Orthorhombic TiWGe2Si2 from first principles

The starting structure is that of TiSi2 (Fddd), with 1/2 of the Ti replaced by W and 1/2 of the Si replaced by Ge in one ordered arrangement.

The geometry is from PBEsol (420 eV cutoff) under symmetry constraints. Values from the machine-learned potential SevenNet-l3i5 and r2SCAN+D3(BJ)-ATM follow a separate relaxation.

Computing times, on virtual CPUs of a shared Intel Xeon (Granite Rapids) server
Method | k-points | One run
PBEsol | 9×9×9 | 1.8 min on 1 CPU
r2SCAN+D3(BJ)-ATM | 9×9×9 | 2 min on 2 CPUs
SevenNet-l3i5 | n/a | under 1 s on 1 CPU
One run is the wall time to compute the 6-atom cell from scratch, at fixed geometry with those k-points, plus any analysis of its bands, orbitals and charges, which differs between methods.

The density of states is a broadened average over interpolated bands, and can be 20% or more from the value at the Fermi level itself.

The crystal is orthorhombic (F222). Its primitive cell in POSCAR format:
TiWGe2Si2
1.0
0 4.1792 4.3483
2.3652 0 4.3483
2.3652 4.1792 0
Si Ti Ge W
2 1 2 1
Direct
0.0896 0.4104 0.0896
0.4104 0.0896 0.4104
0.5 0.5 0.5
0.8451 0.1549 0.8451
0.1549 0.8451 0.1549
0.75 0.75 0.75

Property | Method and value
Formation energy (eV/atom) | PBEsol gives −0.349, SevenNet-l3i5 gives −0.326, r2SCAN+D3(BJ)-ATM gives −0.244
Volume per atom (Å³) | PBEsol gives 14.33, SevenNet-l3i5 gives 15.02, r2SCAN+D3(BJ)-ATM gives 14.39
Bulk modulus (GPa) | PBEsol gives 169, SevenNet-l3i5 gives 156
Density of states at E_F (states/eV per atom) | PBEsol gives 0.40, r2SCAN+D3(BJ)-ATM gives 0.30
Shear modulus (GPa) | PBEsol gives 104, SevenNet-l3i5 gives 68
Highest phonon at Γ (cm⁻¹) | PBEsol gives 391, SevenNet-l3i5 gives 370

It has no band gap in PBEsol, and the states at the Fermi level are mainly Ti d and W d.

At 0 K, PBEsol finds no imaginary vibration at the zone centre.